Trigonal Hf2ZrNbN4 from first principles

The starting structure is that of ZrN (Fm-3m), with 1/2 of the Zr replaced by Hf and 1/4 of the Zr replaced by Nb in one ordered arrangement.

Our DFT code relaxed the cell in r2SCAN, with our DFT code's soft PAW datasets, plane waves to 500 eV, Gaussian smearing of 0.1 eV. That geometry also served for the hybrid HSE06 (our DFT code). A copy was also relaxed with PBEsol (our DFT code).

Computing times, on virtual CPUs of a shared AMD EPYC server
Method | k-points | One run
r2SCAN (our DFT code) | 12×12×12 | 82 s on 2 CPUs
r2SCAN (VASP) | 12×12×12 | not given
PBEsol (our DFT code) | 12×12×12 | 79 s on 1 CPU
MS-B86bl (VASP) | 12×12×12 | not given
r2SCAN+D3(BJ) (our DFT code) | 12×12×12 | 64 s on 1 CPU
HSE06 (our DFT code) | 11×11×11 | 47 s on 16 CPUs
PBEsol+DMFT (w2dynamics) | 12×12×12 | not given
One run is the wall time to compute the 8-atom cell from scratch, at fixed geometry with those k-points, plus any analysis of its bands, orbitals and charges, which differs between methods. DMFT's k-points and times are for primitive cells, which can have fewer atoms, and one run covers its bands and all the iterations of its loop.

HSE06 tends to make a metal's bands too wide and its moments too large, so a GGA is often nearer to measurement. The density of states is a broadened average over interpolated bands, and can be 20% or more from the value at the Fermi level itself.

The crystal is trigonal (R-3m). Its primitive cell in POSCAR format:
Hf2ZrNbN4
1.0
1.593 2.7591 0
-1.593 2.7591 0
0 -1.8394 10.4791
N Zr Nb Hf
4 1 1 2
Direct
0.6217 0.6217 0.865
0.8755 0.8755 0.6264
0.1245 0.1245 0.3736
0.3783 0.3783 0.135
0 0 0
0.5 0.5 0.5
0.2483 0.2483 0.7448
0.7517 0.7517 0.2552

Formation energy (eV/atom): r2SCAN gives −1.723, PBEsol gives −1.724
Volume per atom (Å³): r2SCAN gives 11.51, PBEsol gives 11.28
Bulk modulus (GPa): PBEsol gives 288
Density of states at E_F (states/eV per atom): r2SCAN gives 0.33, HSE06 gives 0.26, PBEsol gives 0.35
Shear modulus (GPa): PBEsol gives 165
Debye temperature from elasticity (K): PBEsol gives 572

It has no band gap in r2SCAN, and the states at the Fermi level are mainly Nb d, Zr d and Hf d. It has none in HSE06 either. Dynamical mean-field theory (PBEsol+DMFT in w2dynamics; U = 3.1 eV and J = 0.48 eV on Nb d; a static U of 6 eV on N p) describes the paramagnet at 600 K. Such results depend on U and J, and some true Mott insulators stay metals. The paramagnet is a Fermi liquid. It has a mass enhancement of 1.1 and no large unscreened d moment.

At 0 K, PBEsol finds no imaginary vibration at the zone centre, though the machine-learned potential PET-OMat-S finds it unstable, with imaginary vibration in a supercell of 32 atoms (down to 163i cm⁻¹).